Crystal record: Ag2HgZrS2Te2 (C2)

Ag2HgZrS2Te2 was modelled from Ag2HgSnS2Te2 (C2) by replacing Sn by Zr.

Structure relaxed by r2SCAN in the program VASP. Also run on that structure: G0W0@r2SCAN (VASP). Relaxed separately: PBEsol (VASP).

Computing times, on virtual CPUs of a shared Intel Xeon server
Method | k-points | One run
r2SCAN (VASP) | 7×7×7 | not given
r2SCAN (GPAW) | 7×7×7 | 14 min on 8 CPUs
PBEsol (VASP) | 7×7×7 | not given
TPSS (VASP) | 7×7×7 | not given
TASK (VASP) | 7×7×7 | not given
HSE06 (VASP) | 4×4×4 | not given
G0W0@r2SCAN (VASP) | 3×3×3 | not given
evGW0@r2SCAN (VASP) | 2×2×2 | not given
One run is the wall time to compute the 8-atom cell from scratch, at fixed geometry with those k-points, plus any analysis of its bands, orbitals and charges, which differs between methods.

The G0W0@r2SCAN k-mesh misses a band edge, which was reached by a step of 0.23 eV along the r2SCAN bands. Spin-orbit coupling is left out of the properties listed below, though the crystal holds Hg and Te. The formation energy's elemental references include the S8 molecule.

Property | r2SCAN | G0W0@r2SCAN | PBEsol
Band gap (eV) | 0.58 | 1.20 | 0.31
Formation energy (eV/atom) | −0.534 | n/a | −0.391
Volume per atom (Å³) | 28.94 | n/a | 27.81
Harmonic-mean hole mass (m_e) | 0.79 | n/a | 0.70

In r2SCAN the gap is indirect; the valence edge is mainly Te p and Ag d; the conduction edge is mainly Zr d and Hg s. The self-consistent evGW0@r2SCAN in the program VASP gives a band gap of 1.29 eV.

At 0 K, the machine-learned potential PET-MAD-S 1.6 finds no imaginary vibration in a supercell of 64 atoms.

The crystal is monoclinic (C2). Its primitive cell in extended XYZ format, in Å:
8
Lattice="6.8365 -3.0873 0.0282 6.8365 3.0873 0.0282 -2.6123 0 5.4742" pbc="T T T"
S 7.433 -1.561 2.062
S 3.627 -1.561 3.468
Ag 2.541 -0.072 1.715
Ag 8.519 -0.072 3.816
Zr 5.53 -2.856 2.765
Te 6.449 1.618 4.788
Te 4.612 1.618 0.743
Hg 6.836 0.113 0.028

Zr has 2 S at 2.41 and 2 Te at 2.80 Å; Ag has 2 S at 2.54 and 2 Te at 2.82 to 2.84 Å; Hg has 2 S at 2.70 and 2 Te at 2.78 Å.